Crystal record: CsRb2I3 (P-3m1)

CsRb2I3 was modelled from CsI (Pm-3m) by replacing 66.7% of the Cs by Rb in an ordered pattern.

Method
We optimised the atoms and lattice with plane-wave PBEsol in VASP, keeping the symmetry. We then ran the hybrid HSE06@PBE (GPAW) on the result.

Computing times, on virtual CPUs of a shared server
Method | k-points | One run
PBEsol (VASP) | 5×5×4 | not given
r2SCAN+D3(BJ) (VASP) | 5×5×4 | not given
HSE06@PBE (GPAW) | 3×3×2 | 36 s on 2 CPUs
One run is the wall time to compute the 6-atom cell from scratch, at fixed geometry with those k-points, plus any analysis of its bands, orbitals and charges, which differs between methods.

The HSE06@PBE k-mesh misses a band edge, which was reached by a step of 0.25 eV along the PBEsol bands. Spin-orbit coupling is left out of the properties listed below, though the crystal holds I. The formation energy's elemental references include the I2 molecule. The thermal expansion is from quasi-harmonic theory to first order, for the perfect crystal. Against 85 measured crystals, PBEsol's mean coefficient was typically 8% off in insulators and 12% in metals, mostly too low, and one time in ten a quarter off or more. The phonons were computed in supercells, with k-meshes of their own. The learned potential's expansion is only a rough guide: typically 10% off PBEsol's, and at times a third or more.

Structure
The crystal is trigonal (P-3m1). Its primitive cell in fractional coordinates:
a, b, c = 6.231, 6.231, 7.673 Å; α, β, γ = 90°, 90°, 60°
I 0.3333 0.3333 0.8333
I 0.6667 0.6667 0.1592
I 0 0 0.5074
Rb 0 0 0.9991
Rb 0.6667 0.6667 0.6676
Cs 0.3333 0.3333 0.3333

Properties
Property | Method and value
Band gap (eV) | PBEsol gives 3.52, HSE06@PBE gives 4.59
Formation energy (eV/atom) | PBEsol gives −1.645
Volume per atom (Å³) | PBEsol gives 43.00
Mean linear thermal expansion coefficient at 300 K (10⁻⁶/K) | PBEsol gives 54.2

In PBEsol the gap is indirect; the valence edge is mainly I p; the conduction edge is mainly I s and Rb s. PBE in the program ABINIT disagrees on the volume per atom, giving 47.15 Å³.

Stability
At 0 K, PBEsol finds no imaginary vibration at the zone centre. Its PBEsol energy of mixing from CsI and RbI in the Pm-3m structure is +4 meV/atom.